Relaxed structures: BaMgO2

Films of BaMgO2 were cut with (001) or (010) faces. Each has the bulk's composition, and bare surfaces. Indices refer to the conventional cell of the ordered crystal (Pnma). The in-plane lattice was held at the bulk's, and all atoms relaxed.

The (010) surface of BaMgO2 (Pnma), 8.7 Å film, relaxed in PBEsol:
40
Lattice="11.9802 0 0 0 5.9547 0 0 0 19.9296" pbc="T T F"
Ba 10.485 1.102 6.478
Ba 7.486 4.079 6.478
O 3.01 0.105 6.684
O 6.775 1.86 6.675
O 2.98 3.082 6.684
O 11.195 4.837 6.675
Mg 1.915 1.584 6.796
Mg 4.075 4.561 6.796
Ba 4.653 1.595 8.131
O 9.15 2.736 8.136
Ba 1.337 4.572 8.131
O 8.821 5.713 8.136
O 0.578 1.545 8.222
O 5.412 4.522 8.222
Mg 7.754 1.358 8.262
Mg 10.216 4.336 8.262
O 2.97 0.07 9.965
Ba 10.543 1.334 9.965
O 6.791 1.542 9.965
Mg 1.773 1.582 9.965
O 3.02 3.048 9.965
Ba 7.427 4.311 9.965
O 11.179 4.52 9.965
Mg 4.217 4.559 9.965
Mg 7.754 1.358 11.668
O 0.578 1.545 11.708
Mg 10.216 4.336 11.668
O 5.412 4.522 11.708
Ba 4.653 1.595 11.799
O 9.15 2.736 11.794
Ba 1.337 4.572 11.799
O 8.821 5.713 11.794
Mg 1.915 1.584 13.133
Mg 4.075 4.561 13.133
O 3.01 0.105 13.246
O 2.98 3.082 13.246
O 6.775 1.86 13.254
O 11.195 4.837 13.254
Ba 10.485 1.102 13.451
Ba 7.486 4.079 13.451
